Relaxed structures: GeSb2Te4

One point defect at a time was put into GeSb2Te4: Sb vacancy; Ge-on-Sb antisite. The perfect cell has 28 atoms. Its lattice was held, and the atoms relaxed.

A neutral Ge-on-Sb antisite in GeSb2Te4 (R-3m), 28-atom cell, relaxed in PBEsol (VASP):
{"group": "R3m", "cell": {"a": 8.491, "c": 38.834}, "sites": [["Ge", "3a", 0, 0, 0.3603], ["Ge", "3a", 0, 0, 0.5026], ["Ge", "9b", 0.0036, 0.5018, 0.4985], ["Sb", "3a", 0, 0, 0.6409], ["Sb", "9b", 0.1673, 0.3345, 0.6915], ["Sb", "9b", 0.172, 0.3441, 0.9751], ["Te", "3a", 0, 0, 0.0712], ["Te", "3a", 0, 0, 0.2091], ["Te", "3a", 0, 0, 0.7927], ["Te", "3a", 0, 0, 0.9344], ["Te", "9b", 0.0007, 0.5003, 0.9282], ["Te", "9b", 0.0126, 0.5063, 0.0673], ["Te", "9b", 0.1674, 0.3348, 0.126], ["Te", "9b", 0.1676, 0.3352, 0.5429]]}
